Relaxed structures: Pb2Sn2HgS5

Biaxial strain was applied to Pb2Sn2HgS5 in the (010) plane. Positive strain is tensile. Indices refer to the conventional cell of the ordered crystal (Cm). The atoms and the rest of the lattice relaxed, so that the only stress is the imposed one.

Pb2Sn2HgS5 (Cm), -0.75% biaxial strain in the (010) plane, relaxed in HSE06:
{"group": "Cm", "cell": {"a": 7.311, "b": 4.229, "c": 16.673, "beta": 91.58}, "sites": [["Hg", "2a", 0.164, 0, 0.5908], ["Pb", "2a", 0.1044, 0.5, 0.7925], ["Pb", "2a", 0.4881, 0.5, 0.9988], ["S", "2a", 0.0162, 0, 0.2965], ["S", "2a", 0.1605, 0.5, 0.1014], ["S", "2a", 0.309, 0, 0.8964], ["S", "2a", 0.3836, 0, 0.489], ["S", "2a", 0.4482, 0.5, 0.6935], ["Sn", "2a", 0.2422, 0.5, 0.3967], ["Sn", "2a", 0.373, 0, 0.1999]]}

Pb2Sn2HgS5 (Cm), -0.75% biaxial strain in the (010) plane, relaxed in PBEsol:
{"group": "Cm", "cell": {"a": 7.106, "b": 4.167, "c": 16.445, "beta": 93.16}, "sites": [["Hg", "2a", 0.1689, 0, 0.5909], ["Pb", "2a", 0.0973, 0.5, 0.7893], ["Pb", "2a", 0.4819, 0.5, 0.9981], ["S", "2a", 0.0305, 0, 0.2987], ["S", "2a", 0.1656, 0.5, 0.1032], ["S", "2a", 0.3016, 0, 0.8948], ["S", "2a", 0.4048, 0, 0.492], ["S", "2a", 0.4306, 0.5, 0.6884], ["Sn", "2a", 0.2456, 0.5, 0.399], ["Sn", "2a", 0.3626, 0, 0.2013]]}

Pb2Sn2HgS5 (Cm), -0.75% biaxial strain in the (010) plane, relaxed in r2SCAN:
{"group": "Cm", "cell": {"a": 7.293, "b": 4.223, "c": 16.641, "beta": 91.96}, "sites": [["Hg", "2a", 0.1649, 0, 0.5908], ["Pb", "2a", 0.1006, 0.5, 0.7911], ["Pb", "2a", 0.4864, 0.5, 0.9985], ["S", "2a", 0.0195, 0, 0.2973], ["S", "2a", 0.1607, 0.5, 0.1019], ["S", "2a", 0.3055, 0, 0.8957], ["S", "2a", 0.3904, 0, 0.4902], ["S", "2a", 0.4414, 0.5, 0.6915], ["Sn", "2a", 0.2463, 0.5, 0.3981], ["Sn", "2a", 0.3736, 0, 0.2006]]}

Pb2Sn2HgS5 (Cm), -0.75% biaxial strain in the (010) plane, relaxed in r2SCAN+rVV10:
{"group": "Cm", "cell": {"a": 7.2, "b": 4.192, "c": 16.535, "beta": 92.68}, "sites": [["Hg", "2a", 0.1668, 0, 0.5909], ["Pb", "2a", 0.0973, 0.5, 0.7897], ["Pb", "2a", 0.4836, 0.5, 0.9982], ["S", "2a", 0.0256, 0, 0.2983], ["S", "2a", 0.1626, 0.5, 0.1026], ["S", "2a", 0.3019, 0, 0.8948], ["S", "2a", 0.3992, 0, 0.4917], ["S", "2a", 0.4338, 0.5, 0.6892], ["Sn", "2a", 0.2489, 0.5, 0.3991], ["Sn", "2a", 0.3696, 0, 0.2011]]}

Pb2Sn2HgS5 (Cm), +0.75% biaxial strain in the (010) plane, relaxed in HSE06:
{"group": "Cm", "cell": {"a": 7.421, "b": 4.19, "c": 16.925, "beta": 91.58}, "sites": [["Hg", "2a", 0.3355, 0.5, 0.4087], ["Pb", "2a", 0.0096, 0, 0.0014], ["Pb", "2a", 0.3954, 0, 0.2068], ["S", "2a", 0.0469, 0, 0.3066], ["S", "2a", 0.1218, 0.5, 0.5105], ["S", "2a", 0.1893, 0.5, 0.104], ["S", "2a", 0.3414, 0, 0.899], ["S", "2a", 0.4884, 0.5, 0.7033], ["Sn", "2a", 0.1233, 0.5, 0.8006], ["Sn", "2a", 0.2594, 0, 0.6035]]}

Pb2Sn2HgS5 (Cm), +0.75% biaxial strain in the (010) plane, relaxed in PBEsol:
{"group": "Cm", "cell": {"a": 7.213, "b": 4.12, "c": 16.693, "beta": 93.16}, "sites": [["Hg", "2a", 0.3303, 0.5, 0.4086], ["Pb", "2a", 0.0175, 0, 0.0019], ["Pb", "2a", 0.4025, 0, 0.2103], ["S", "2a", 0.0657, 0, 0.3122], ["S", "2a", 0.0992, 0.5, 0.5073], ["S", "2a", 0.1971, 0.5, 0.1055], ["S", "2a", 0.3354, 0, 0.8972], ["S", "2a", 0.4728, 0.5, 0.7012], ["Sn", "2a", 0.1355, 0.5, 0.7991], ["Sn", "2a", 0.2548, 0, 0.6011]]}

Pb2Sn2HgS5 (Cm), +0.75% biaxial strain in the (010) plane, relaxed in r2SCAN:
{"group": "Cm", "cell": {"a": 7.403, "b": 4.18, "c": 16.893, "beta": 91.96}, "sites": [["Hg", "2a", 0.3352, 0.5, 0.4087], ["Pb", "2a", 0.0114, 0, 0.0017], ["Pb", "2a", 0.3995, 0, 0.2083], ["S", "2a", 0.055, 0, 0.3089], ["S", "2a", 0.1145, 0.5, 0.509], ["S", "2a", 0.1932, 0.5, 0.1047], ["S", "2a", 0.3409, 0, 0.8986], ["S", "2a", 0.4848, 0.5, 0.7024], ["Sn", "2a", 0.1218, 0.5, 0.8], ["Sn", "2a", 0.2544, 0, 0.602]]}

Pb2Sn2HgS5 (Cm), +0.75% biaxial strain in the (010) plane, relaxed in r2SCAN+rVV10:
{"group": "Cm", "cell": {"a": 7.308, "b": 4.147, "c": 16.785, "beta": 92.68}, "sites": [["Hg", "2a", 0.3332, 0.5, 0.4087], ["Pb", "2a", 0.0148, 0, 0.002], ["Pb", "2a", 0.4029, 0, 0.2098], ["S", "2a", 0.0631, 0, 0.3113], ["S", "2a", 0.1052, 0.5, 0.5075], ["S", "2a", 0.197, 0.5, 0.1056], ["S", "2a", 0.3389, 0, 0.8979], ["S", "2a", 0.4783, 0.5, 0.7014], ["Sn", "2a", 0.1262, 0.5, 0.7993], ["Sn", "2a", 0.2513, 0, 0.601]]}

Pb2Sn2HgS5 (Cm), +1.5% biaxial strain in the (010) plane, relaxed in HSE06:
{"group": "Cm", "cell": {"a": 7.476, "b": 4.172, "c": 17.051, "beta": 91.58}, "sites": [["Hg", "2a", 0.335, 0.5, 0.4084], ["Pb", "2a", 0.0081, 0, 0.0014], ["Pb", "2a", 0.3949, 0, 0.2063], ["S", "2a", 0.0442, 0, 0.3068], ["S", "2a", 0.1248, 0.5, 0.5105], ["S", "2a", 0.1884, 0.5, 0.1041], ["S", "2a", 0.3425, 0, 0.8993], ["S", "2a", 0.4912, 0.5, 0.7032], ["Sn", "2a", 0.1214, 0.5, 0.8008], ["Sn", "2a", 0.2604, 0, 0.6036]]}

Pb2Sn2HgS5 (Cm), +1.5% biaxial strain in the (010) plane, relaxed in PBEsol:
{"group": "Cm", "cell": {"a": 7.267, "b": 4.099, "c": 16.817, "beta": 93.16}, "sites": [["Hg", "2a", 0.3298, 0.5, 0.4083], ["Pb", "2a", 0.0171, 0, 0.0019], ["Pb", "2a", 0.4026, 0, 0.2099], ["S", "2a", 0.0636, 0, 0.3124], ["S", "2a", 0.1015, 0.5, 0.5071], ["S", "2a", 0.1964, 0.5, 0.1057], ["S", "2a", 0.3361, 0, 0.8974], ["S", "2a", 0.4749, 0.5, 0.7012], ["Sn", "2a", 0.1339, 0.5, 0.7993], ["Sn", "2a", 0.2549, 0, 0.6012]]}

Pb2Sn2HgS5 (Cm), +1.5% biaxial strain in the (010) plane, relaxed in r2SCAN:
{"group": "Cm", "cell": {"a": 7.458, "b": 4.161, "c": 17.018, "beta": 91.96}, "sites": [["Hg", "2a", 0.3351, 0.5, 0.4085], ["Pb", "2a", 0.0096, 0, 0.0019], ["Pb", "2a", 0.3997, 0, 0.208], ["S", "2a", 0.0527, 0, 0.3091], ["S", "2a", 0.1173, 0.5, 0.5087], ["S", "2a", 0.1926, 0.5, 0.105], ["S", "2a", 0.3422, 0, 0.8989], ["S", "2a", 0.4874, 0.5, 0.7022], ["Sn", "2a", 0.1193, 0.5, 0.8002], ["Sn", "2a", 0.2549, 0, 0.602]]}

Pb2Sn2HgS5 (Cm), +1.5% biaxial strain in the (010) plane, relaxed in r2SCAN+rVV10:
{"group": "Cm", "cell": {"a": 7.363, "b": 4.126, "c": 16.91, "beta": 92.68}, "sites": [["Hg", "2a", 0.3331, 0.5, 0.4084], ["Pb", "2a", 0.0137, 0, 0.0021], ["Pb", "2a", 0.403, 0, 0.2095], ["S", "2a", 0.0611, 0, 0.3115], ["S", "2a", 0.1077, 0.5, 0.5071], ["S", "2a", 0.1964, 0.5, 0.1058], ["S", "2a", 0.3397, 0, 0.8982], ["S", "2a", 0.4806, 0.5, 0.7013], ["Sn", "2a", 0.1238, 0.5, 0.7996], ["Sn", "2a", 0.2516, 0, 0.601]]}

Pb2Sn2HgS5 (Cm), +1.5% biaxial strain in the (010) plane, other dimensions held, relaxed in HSE06:
{"group": "Cm", "cell": {"a": 7.476, "b": 4.209, "c": 17.051, "beta": 91.58}, "sites": [["Hg", "2a", 0.3366, 0.5, 0.4087], ["Pb", "2a", 0.0064, 0, 0.0014], ["Pb", "2a", 0.3929, 0, 0.206], ["S", "2a", 0.0418, 0, 0.3057], ["S", "2a", 0.1278, 0.5, 0.5111], ["S", "2a", 0.187, 0.5, 0.1036], ["S", "2a", 0.3429, 0, 0.8993], ["S", "2a", 0.4929, 0.5, 0.7035], ["Sn", "2a", 0.1207, 0.5, 0.801], ["Sn", "2a", 0.2619, 0, 0.6041]]}

Pb2Sn2HgS5 (Cm), +1.5% biaxial strain in the (010) plane, other dimensions held, relaxed in PBEsol:
{"group": "Cm", "cell": {"a": 7.267, "b": 4.143, "c": 16.817, "beta": 93.16}, "sites": [["Hg", "2a", 0.331, 0.5, 0.4086], ["Pb", "2a", 0.0161, 0, 0.0019], ["Pb", "2a", 0.4007, 0, 0.2096], ["S", "2a", 0.0606, 0, 0.3113], ["S", "2a", 0.1047, 0.5, 0.5077], ["S", "2a", 0.1946, 0.5, 0.1053], ["S", "2a", 0.3363, 0, 0.8975], ["S", "2a", 0.4768, 0.5, 0.7015], ["Sn", "2a", 0.1336, 0.5, 0.7996], ["Sn", "2a", 0.2564, 0, 0.6016]]}

Pb2Sn2HgS5 (Cm), +1.5% biaxial strain in the (010) plane, other dimensions held, relaxed in r2SCAN:
{"group": "Cm", "cell": {"a": 7.458, "b": 4.201, "c": 17.018, "beta": 91.96}, "sites": [["Hg", "2a", 0.3362, 0.5, 0.4087], ["Pb", "2a", 0.0086, 0, 0.0019], ["Pb", "2a", 0.3983, 0, 0.2077], ["S", "2a", 0.0504, 0, 0.3081], ["S", "2a", 0.1198, 0.5, 0.5092], ["S", "2a", 0.1913, 0.5, 0.1046], ["S", "2a", 0.3426, 0, 0.899], ["S", "2a", 0.4888, 0.5, 0.7025], ["Sn", "2a", 0.119, 0.5, 0.8003], ["Sn", "2a", 0.256, 0, 0.6023]]}

Pb2Sn2HgS5 (Cm), +1.5% biaxial strain in the (010) plane, other dimensions held, relaxed in r2SCAN+rVV10:
{"group": "Cm", "cell": {"a": 7.363, "b": 4.169, "c": 16.91, "beta": 92.68}, "sites": [["Hg", "2a", 0.3342, 0.5, 0.4086], ["Pb", "2a", 0.0127, 0, 0.0021], ["Pb", "2a", 0.4017, 0, 0.2092], ["S", "2a", 0.0588, 0, 0.3106], ["S", "2a", 0.1103, 0.5, 0.5076], ["S", "2a", 0.1951, 0.5, 0.1054], ["S", "2a", 0.3401, 0, 0.8984], ["S", "2a", 0.4821, 0.5, 0.7015], ["Sn", "2a", 0.1232, 0.5, 0.7998], ["Sn", "2a", 0.2526, 0, 0.6013]]}
